Relaxed structures: HgZn3S2Se2

In HgZn3S2Se2, every Zn atom was replaced by Mg or Cd. Each began in the structure of HgZn3S2Se2, and the atoms and the lattice relaxed within its symmetry.

HgZn3S2Se2 (P3m1), relaxed in PBEsol (VASP):
{"group": "P3m1", "cell": {"a": 3.971, "c": 13.071}, "sites": [["Hg", "1a", 0, 0, 0.755], ["S", "1a", 0, 0, 0.948], ["S", "1b", "1/3", "2/3", 0.6759], ["Se", "1b", "1/3", "2/3", 0.186], ["Se", "1c", "2/3", "1/3", 0.4364], ["Zn", "1b", "1/3", "2/3", 0.4997], ["Zn", "1b", "1/3", "2/3", 0.9991], ["Zn", "1c", "2/3", "1/3", 0.2498]]}

HgZn3S2Se2 (P3m1), relaxed in PBE (GPAW):
{"group": "P3m1", "cell": {"a": 4.041, "c": 13.295}, "sites": [["Hg", "1a", 0, 0, 0.7545], ["S", "1a", 0, 0, 0.9482], ["S", "1b", "1/3", "2/3", 0.6754], ["Se", "1b", "1/3", "2/3", 0.1864], ["Se", "1c", "2/3", "1/3", 0.4364], ["Zn", "1b", "1/3", "2/3", 0.4994], ["Zn", "1b", "1/3", "2/3", 0.9998], ["Zn", "1c", "2/3", "1/3", 0.2499]]}

HgZn3S2Se2 (P3m1), relaxed in r2SCAN+D3(BJ) (GPAW):
{"group": "P3m1", "cell": {"a": 3.964, "c": 13.106}, "sites": [["Hg", "1a", 0, 0, 0.7561], ["S", "1a", 0, 0, 0.9492], ["S", "1b", "1/3", "2/3", 0.6738], ["Se", "1b", "1/3", "2/3", 0.1864], ["Se", "1c", "2/3", "1/3", 0.4355], ["Zn", "1b", "1/3", "2/3", 0.0006], ["Zn", "1b", "1/3", "2/3", 0.4985], ["Zn", "1c", "2/3", "1/3", 0.2499]]}

HgZn3S2Se2 (P3m1), relaxed in PBE+D4 (CP2K):
{"group": "P3m1", "cell": {"a": 3.997, "c": 13.183}, "sites": [["Hg", "1a", 0, 0, 0.7554], ["S", "1a", 0, 0, 0.9486], ["S", "1b", "1/3", "2/3", 0.6754], ["Se", "1b", "1/3", "2/3", 0.1858], ["Se", "1c", "2/3", "1/3", 0.4363], ["Zn", "1b", "1/3", "2/3", 0.4997], ["Zn", "1b", "1/3", "2/3", 0.999], ["Zn", "1c", "2/3", "1/3", 0.2498]]}

HgMg3S2Se2 (P3m1), relaxed in PBE (GPAW):
{"group": "P3m1", "cell": {"a": 4.199, "c": 13.59}, "sites": [["Hg", "1a", 0, 0, 0.7524], ["Mg", "1b", "1/3", "2/3", 0.5039], ["Mg", "1b", "1/3", "2/3", 0.9923], ["Mg", "1c", "2/3", "1/3", 0.249], ["S", "1a", 0, 0, 0.9432], ["S", "1b", "1/3", "2/3", 0.6854], ["Se", "1b", "1/3", "2/3", 0.1838], ["Se", "1c", "2/3", "1/3", 0.44]]}

HgMg3S2Se2 (P3m1), relaxed in r2SCAN+D3(BJ) (GPAW):
{"group": "P3m1", "cell": {"a": 4.146, "c": 13.421}, "sites": [["Hg", "1a", 0, 0, 0.7524], ["Mg", "1b", "1/3", "2/3", 0.5035], ["Mg", "1b", "1/3", "2/3", 0.9925], ["Mg", "1c", "2/3", "1/3", 0.2492], ["S", "1a", 0, 0, 0.9433], ["S", "1b", "1/3", "2/3", 0.6852], ["Se", "1b", "1/3", "2/3", 0.1839], ["Se", "1c", "2/3", "1/3", 0.44]]}

HgCd3S2Se2 (P3m1), relaxed in PBEsol (VASP):
{"group": "P3m1", "cell": {"a": 4.226, "c": 13.795}, "sites": [["Cd", "1b", "1/3", "2/3", 0.5091], ["Cd", "1b", "1/3", "2/3", 0.9901], ["Cd", "1c", "2/3", "1/3", 0.2501], ["Hg", "1a", 0, 0, 0.7501], ["S", "1a", 0, 0, 0.9356], ["S", "1b", "1/3", "2/3", 0.6922], ["Se", "1b", "1/3", "2/3", 0.1817], ["Se", "1c", "2/3", "1/3", 0.4411]]}

HgCd3S2Se2 (P3m1), relaxed in PBE+D4 (CP2K):
{"group": "P3m1", "cell": {"a": 4.266, "c": 13.925}, "sites": [["Cd", "1b", "1/3", "2/3", 0.509], ["Cd", "1b", "1/3", "2/3", 0.9901], ["Cd", "1c", "2/3", "1/3", 0.2501], ["Hg", "1a", 0, 0, 0.7501], ["S", "1a", 0, 0, 0.9357], ["S", "1b", "1/3", "2/3", 0.6923], ["Se", "1b", "1/3", "2/3", 0.1817], ["Se", "1c", "2/3", "1/3", 0.441]]}

HgCd3S2Se2 (P3m1), held on the lattice of HgZn3S2Se2, relaxed in PBEsol (VASP):
{"group": "P3m1", "cell": {"a": 3.971, "c": 13.071}, "sites": [["Cd", "1b", "1/3", "2/3", 0.5111], ["Cd", "1b", "1/3", "2/3", 0.989], ["Cd", "1c", "2/3", "1/3", 0.2509], ["Hg", "1a", 0, 0, 0.7507], ["S", "1a", 0, 0, 0.936], ["S", "1b", "1/3", "2/3", 0.6931], ["Se", "1b", "1/3", "2/3", 0.1792], ["Se", "1c", "2/3", "1/3", 0.4399]]}

HgCd3S2Se2 (P3m1), held on the lattice of HgZn3S2Se2, relaxed in PBE+D4 (CP2K):
{"group": "P3m1", "cell": {"a": 3.997, "c": 13.183}, "sites": [["Cd", "1b", "1/3", "2/3", 0.5114], ["Cd", "1b", "1/3", "2/3", 0.9892], ["Cd", "1c", "2/3", "1/3", 0.2511], ["Hg", "1a", 0, 0, 0.7507], ["S", "1a", 0, 0, 0.9356], ["S", "1b", "1/3", "2/3", 0.6932], ["Se", "1b", "1/3", "2/3", 0.1789], ["Se", "1c", "2/3", "1/3", 0.4399]]}
